Relaxed structures: GaS

In GaS, a fraction x of the Ga atoms was replaced by Al. Every composition used one cell of 12 atoms with 6 of these sites, and the atoms and the lattice relaxed.

GaS (C2/m), relaxed in r2SCAN+D3(BJ) (VASP):
{"group": "C2/m", "cell": {"a": 15.959, "b": 3.577, "c": 9.373, "beta": 103.84}, "sites": [["Ga", "4i", 0.0685, 0, 0.0904], ["Ga", "4i", 0.1367, 0.5, 0.4289], ["Ga", "4i", 0.2498, 0.5, 0.2993], ["S", "4i", 0.0471, 0, 0.3324], ["S", "4i", 0.155, 0.5, 0.6821], ["S", "4i", 0.1584, 0.5, 0.0639]]}

GaS (C2/m), relaxed in rev-vdW-DF2 (VASP):
{"group": "C2/m", "cell": {"a": 15.914, "b": 3.605, "c": 9.376, "beta": 102.98}, "sites": [["Ga", "4i", 0.0687, 0, 0.0904], ["Ga", "4i", 0.1362, 0.5, 0.43], ["Ga", "4i", 0.2493, 0, 0.702], ["S", "4i", 0.0456, 0, 0.3343], ["S", "4i", 0.1528, 0.5, 0.6849], ["S", "4i", 0.16, 0.5, 0.0617]]}

AlGa2S3 (Cm), relaxed in rev-vdW-DF2 (VASP):
{"group": "Cm", "cell": {"a": 16.017, "b": 3.594, "c": 9.374, "beta": 102.99}, "sites": [["Al", "2a", 0.1313, 0.5, 0.4328], ["Al", "2a", 0.4279, 0.5, 0.9047], ["Ga", "2a", 0.0692, 0, 0.0844], ["Ga", "2a", 0.2496, 0, 0.6974], ["Ga", "2a", 0.2506, 0.5, 0.3061], ["Ga", "2a", 0.3638, 0, 0.566], ["S", "2a", 0.0479, 0, 0.3375], ["S", "2a", 0.1536, 0.5, 0.6854], ["S", "2a", 0.1623, 0.5, 0.066], ["S", "2a", 0.3416, 0, 0.9361], ["S", "2a", 0.3484, 0, 0.3144], ["S", "2a", 0.4536, 0.5, 0.6691]]}

Al2GaS3 (C2/m), relaxed in rev-vdW-DF2 (VASP):
{"group": "C2/m", "cell": {"a": 15.979, "b": 3.595, "c": 9.426, "beta": 103.24}, "sites": [["Al", "4i", 0.071, 0, 0.0979], ["Al", "4i", 0.2416, 0, 0.7127], ["Ga", "4i", 0.1459, 0.5, 0.4282], ["S", "4i", 0.0512, 0, 0.3354], ["S", "4i", 0.1499, 0.5, 0.6845], ["S", "4i", 0.1605, 0.5, 0.0661]]}

Al5GaS6 (Cm), relaxed in rev-vdW-DF2 (VASP):
{"group": "Cm", "cell": {"a": 16.024, "b": 3.59, "c": 9.422, "beta": 103.7}, "sites": [["Al", "2a", 0.0722, 0, 0.096], ["Al", "2a", 0.1416, 0.5, 0.4311], ["Al", "2a", 0.2427, 0, 0.7105], ["Al", "2a", 0.259, 0.5, 0.2935], ["Al", "2a", 0.4286, 0.5, 0.9023], ["Ga", "2a", 0.3533, 0, 0.5676], ["S", "2a", 0.0528, 0, 0.3366], ["S", "2a", 0.1501, 0.5, 0.683], ["S", "2a", 0.1608, 0.5, 0.0669], ["S", "2a", 0.3392, 0, 0.9336], ["S", "2a", 0.3517, 0, 0.3139], ["S", "2a", 0.4479, 0.5, 0.6652]]}

AlS (C2/m), relaxed in r2SCAN+D3(BJ) (VASP) (doubtful):
{"group": "C2/m", "cell": {"a": 15.927, "b": 3.592, "c": 9.543, "beta": 107.09}, "sites": [["Al", "4i", 0.0754, 0, 0.0962], ["Al", "4i", 0.1553, 0.5, 0.4399], ["Al", "4i", 0.2349, 0, 0.7069], ["S", "4i", 0.066, 0, 0.3332], ["S", "4i", 0.1428, 0.5, 0.6761], ["S", "4i", 0.1622, 0.5, 0.0681]]}

AlS (C2/m), relaxed in rev-vdW-DF2 (VASP):
{"group": "C2/m", "cell": {"a": 16.001, "b": 3.595, "c": 9.456, "beta": 104.84}, "sites": [["Al", "4i", 0.0734, 0, 0.096], ["Al", "4i", 0.1464, 0.5, 0.4364], ["Al", "4i", 0.2394, 0, 0.706], ["S", "4i", 0.0572, 0, 0.3357], ["S", "4i", 0.146, 0.5, 0.6829], ["S", "4i", 0.1618, 0.5, 0.0668]]}
